Relaxed structures: Ge3Si3N8

In Ge3Si3N8, one N atom in 16 (site 2 of 4) was replaced by C, O or S. All runs used one cell of 28 atoms, in which the atoms and the lattice relaxed.

C substituting for N (site 2 of 4) in Ge3Si3N8 (C2), 1 in 16, spin-polarized, relaxed in PBEsol (VASP):
28
Lattice="3.8146 -2.6609 -4.6902 -3.8578 -5.4327 0.0452 -3.9009 2.8003 -4.6817" pbc="T T T"
N -0.897 0.473 -8.148
N -2.877 -1.81 -7.831
Si -1.543 -2.923 -7.567
Si 1.297 -1.999 -7
Si -4.373 -4.97 -6.409
N -2.912 -5.907 -6.123
N 1.5 -3.366 -5.884
N -4.242 -3.301 -5.901
N -1.37 -3.28 -5.879
N 0.085 -5.862 -5.664
N -1.789 -0.332 -5.545
Ge -1.525 -5.014 -5.271
Ge -3.459 0.432 -5.253
Ge 0.459 -7.375 -4.652
Ge -1.439 -1.916 -4.65
Ge -4.377 -2.985 -4.068
Ge 1.425 -3.047 -4.069
N 0.141 -1.793 -3.732
N -5.684 -1.714 -3.734
N -2.778 -2.275 -3.457
N -1.828 -5.06 -3.439
N -3.843 0.407 -3.434
C -4.773 -4.61 -3.164
Si -3.35 -5.744 -2.869
Si -0.519 -4.758 -2.324
Si -2.407 -2.358 -1.771
N -0.914 -3.259 -1.489
N 0.631 -0.655 -1.209

O substituting for N (site 2 of 4) in Ge3Si3N8 (C2), 1 in 16, spin-polarized, relaxed in PBEsol (VASP):
28
Lattice="3.7274 -2.6141 -4.6809 -3.8623 -5.4973 0.0609 -3.878 2.827 -4.7691" pbc="T T T"
N -0.935 0.546 -8.244
N -2.924 -1.761 -7.917
Si -1.6 -2.876 -7.608
Si 1.216 -2.018 -6.976
Si -4.402 -4.98 -6.495
N -2.929 -5.928 -6.204
N -4.253 -3.294 -6.051
N -1.433 -3.256 -5.914
N 1.392 -3.349 -5.855
N 0.004 -5.842 -5.66
N -1.789 -0.299 -5.642
Ge -1.602 -4.997 -5.287
Ge -3.445 0.455 -5.318
Ge -1.456 -1.862 -4.703
Ge 0.381 -7.345 -4.638
Ge -4.338 -2.969 -4.172
Ge 1.375 -3.031 -4.051
N -5.658 -1.69 -3.82
N 0.114 -1.749 -3.77
N -2.767 -2.203 -3.48
N -3.796 0.416 -3.475
N -1.968 -5.031 -3.43
O -1.013 0.503 -3.035
Si 0.446 -0.331 -2.872
Si -0.591 -4.757 -2.34
Si -2.424 -2.371 -1.786
N -0.93 -3.254 -1.49
N 0.613 -0.65 -1.186

S substituting for N (site 2 of 4) in Ge3Si3N8 (C2), 1 in 16, relaxed in PBEsol (VASP):
28
Lattice="3.863 -2.6784 -4.7376 -3.9295 -5.4947 0.0419 -3.9654 2.823 -4.7439" pbc="T T T"
N -0.899 0.498 -8.263
N -2.971 -1.86 -7.952
Si -1.647 -2.945 -7.618
Si 1.026 -2.043 -6.914
Si -4.491 -5.015 -6.507
N -3.032 -5.953 -6.143
N -4.33 -3.315 -6.02
N 1.5 -3.407 -5.917
N -1.405 -3.301 -5.929
N -1.87 -0.408 -5.79
N 0.094 -5.891 -5.717
Ge -1.549 -5.065 -5.35
Ge -3.505 0.391 -5.306
Ge -1.399 -1.88 -4.723
Ge -4.365 -2.783 -4.23
Ge 1.49 -3.124 -4.078
N 0.203 -1.86 -3.754
N -5.805 -1.736 -3.749
N -1.859 -5.103 -3.482
N -2.756 -2.24 -3.508
N -3.995 0.403 -3.448
S -4.944 -4.736 -3.297
Si -3.225 -5.961 -2.847
Si -0.538 -4.778 -2.377
Si -2.448 -2.387 -1.791
N -0.947 -3.296 -1.506
N 0.662 -0.682 -1.182
Ge -3.405 -4.742 0.026
